Relaxed structures: Ba3Mn2WO9

In Ba3Mn2WO9, one Mn atom in 4 was replaced by Mg or Pt. All runs used one cell of 30 atoms, in which the atoms and the lattice relaxed.

Ba3Mn2WO9 (P-3m1), spin-polarized, relaxed in r2SCAN+rVV10:
{"group": "P-3m1", "cell": {"a": 5.667, "c": 6.974}, "sites": [["Ba", "1a", 0, 0, 0], ["Ba", "2d", "1/3", "2/3", 0.3246], ["Mn", "2d", "1/3", "2/3", 0.846], ["O", "3e", 0, 0.5, 0], ["O", "6i", 0.1606, 0.3213, 0.659], ["W", "1b", 0, 0, 0.5]]}

Mg substituting for Mn in Ba3Mn2WO9 (P-3m1), 1 in 4, spin-polarized, relaxed in r2SCAN:
30
Lattice="5.6793 0 0 -2.8396 4.9184 0 0 0 13.9842" pbc="T T T"
Ba 0 0 0.003
O 2.84 0.034 0.02
O 1.449 2.442 0.02
O 4.23 2.442 0.02
Mn 2.84 1.639 1.077
Ba 0 3.279 2.269
O 1.375 0.794 2.371
O 4.305 0.794 2.371
O 2.84 3.331 2.371
W 0 0 3.498
O 0 1.566 4.597
O -1.483 4.135 4.597
O 1.483 4.135 4.597
Ba 2.84 1.639 4.719
Mg 0 3.279 5.843
Ba 0 0 6.993
O 2.84 0.098 7.087
O 1.505 2.41 7.087
O 4.175 2.41 7.087
Mn 2.84 1.639 8.043
Ba 0 3.279 9.255
O 1.383 0.799 9.355
O 4.296 0.799 9.355
O 2.84 3.321 9.355
W 0 0 10.471
O 0 1.567 11.572
O -1.483 4.135 11.572
O 1.483 4.135 11.572
Ba 2.84 1.639 11.708
Mn 0 3.279 12.91

Mg substituting for Mn in Ba3Mn2WO9 (P-3m1), 1 in 4, spin-polarized, relaxed in PBEsol:
30
Lattice="5.6362 0 0 -2.8181 4.8811 0 0 0 13.8747" pbc="T T T"
Ba 0 0 0.002
O 2.818 0.014 0
O 1.422 2.433 0
O 4.215 2.433 0
Mn 2.818 1.627 1.075
Ba 0 3.254 2.238
O 1.372 0.792 2.339
O 4.264 0.792 2.339
O 2.818 3.296 2.339
W 0 0 3.466
O 0 1.563 4.565
O -1.465 4.1 4.565
O 1.465 4.1 4.565
Ba 2.818 1.627 4.69
Mg 0 3.254 5.804
Ba 0 0 6.938
O 2.818 0.092 7.037
O 1.489 2.394 7.037
O 4.147 2.394 7.037
Mn 2.818 1.627 7.997
Ba 0 3.254 9.183
O 1.381 0.797 9.281
O 4.255 0.797 9.281
O 2.818 3.287 9.281
W 0 0 10.393
O 0 1.57 11.494
O -1.459 4.096 11.494
O 1.459 4.096 11.494
Ba 2.818 1.627 11.629
Mn 0 3.254 12.805

Mg substituting for Mn in Ba3Mn2WO9 (P-3m1), 1 in 4, spin-polarized, relaxed in r2SCAN+rVV10:
30
Lattice="5.659 0 0 -2.8295 4.9009 0 0 0 13.9323" pbc="T T T"
Ba 0 0 0.004
O 2.83 0.035 0.022
O 1.445 2.433 0.022
O 4.214 2.433 0.022
Mn 2.83 1.634 1.082
Ba 0 3.267 2.259
O 1.374 0.793 2.36
O 4.285 0.793 2.36
O 2.83 3.315 2.36
W 0 0 3.486
O 0 1.564 4.581
O -1.475 4.119 4.581
O 1.475 4.119 4.581
Ba 2.83 1.634 4.704
Mg 0 3.267 5.827
Ba 0 0 6.964
O 2.83 0.094 7.058
O 1.496 2.403 7.058
O 4.163 2.403 7.058
Mn 2.83 1.634 8.017
Ba 0 3.267 9.219
O 1.383 0.798 9.317
O 4.276 0.798 9.317
O 2.83 3.304 9.317
W 0 0 10.431
O 0 1.565 11.53
O -1.474 4.119 11.53
O 1.474 4.119 11.53
Ba 2.83 1.634 11.668
Mn 0 3.267 12.855

Pt substituting for Mn in Ba3Mn2WO9 (P-3m1), 1 in 4, spin-polarized, relaxed in r2SCAN:
30
Lattice="5.719 0 0 -2.8595 4.9528 0 0 0 14.0802" pbc="T T T"
Mn 2.86 1.651 1.054
Ba 0 3.302 2.246
O 1.36 0.785 2.408
O 4.359 0.785 2.408
O 2.859 3.383 2.408
W 0 0 3.478
O 0 1.58 4.623
O -1.491 4.163 4.623
O 1.491 4.163 4.623
Ba 2.86 1.651 4.796
Pt 0 3.302 5.847
O -1.404 2.491 7.024
O 1.404 2.491 7.024
O 0 4.923 7.024
Ba 0 0 7.056
Mn 2.86 1.651 8.185
Ba 0 3.302 9.317
O 1.356 0.783 9.5
O 4.363 0.783 9.5
O 2.86 3.387 9.5
W 0 0 10.589
O 0 1.597 11.719
O -1.477 4.154 11.719
O 1.477 4.154 11.719
Ba 2.86 1.651 11.794
Mn 0 3.302 12.99
O -1.388 2.5 14.047
O 1.388 2.5 14.047
O 0 4.905 14.047
Ba 0 0 14.052

Pt substituting for Mn in Ba3Mn2WO9 (P-3m1), 1 in 4, spin-polarized, relaxed in PBEsol:
30
Lattice="5.668 0 0 -2.834 4.9086 0 0 0 13.9582" pbc="T T T"
Mn 2.834 1.636 1.048
Ba 0 3.272 2.212
O 1.364 0.788 2.366
O 4.304 0.788 2.366
O 2.834 3.333 2.366
W 0 0 3.441
O 0 1.571 4.581
O -1.473 4.123 4.581
O 1.473 4.123 4.581
Ba 2.834 1.636 4.759
Pt 0 3.272 5.806
Ba 0 0 6.999
O -1.414 2.456 6.995
O 1.414 2.456 6.995
O 0 4.905 6.995
Mn 2.834 1.636 8.109
Ba 0 3.272 9.236
O 1.361 0.786 9.397
O 4.307 0.786 9.397
O 2.834 3.337 9.397
W 0 0 10.488
O 0 1.588 11.616
O -1.459 4.115 11.616
O 1.459 4.115 11.616
Ba 2.834 1.636 11.7
Mn 0 3.272 12.869
Ba 0 0 13.928
O -1.401 2.464 13.945
O 1.401 2.464 13.945
O 0 4.89 13.945

Pt substituting for Mn in Ba3Mn2WO9 (P-3m1), 1 in 4, spin-polarized, relaxed in r2SCAN+rVV10:
30
Lattice="5.6972 0 0 -2.8486 4.9339 0 0 0 14.0265" pbc="T T T"
Mn 2.849 1.645 1.054
Ba 0 3.289 2.235
O 1.36 0.785 2.395
O 4.337 0.785 2.395
O 2.849 3.364 2.395
W 0 0 3.464
O 0 1.576 4.606
O -1.484 4.146 4.606
O 1.484 4.146 4.606
Ba 2.849 1.645 4.778
Pt 0 3.289 5.825
Ba 0 0 7.03
O -1.401 2.481 7.001
O 1.401 2.481 7.001
O 0 4.906 7.001
Mn 2.849 1.645 8.157
Ba 0 3.289 9.28
O 1.355 0.782 9.46
O 4.342 0.782 9.46
O 2.849 3.369 9.46
W 0 0 10.547
O 0 1.594 11.674
O -1.468 4.137 11.674
O 1.468 4.137 11.674
Ba 2.849 1.645 11.751
Mn 0 3.289 12.935
Ba 0 0 13.999
O -1.387 2.488 13.997
O 1.387 2.488 13.997
O 0 4.891 13.997
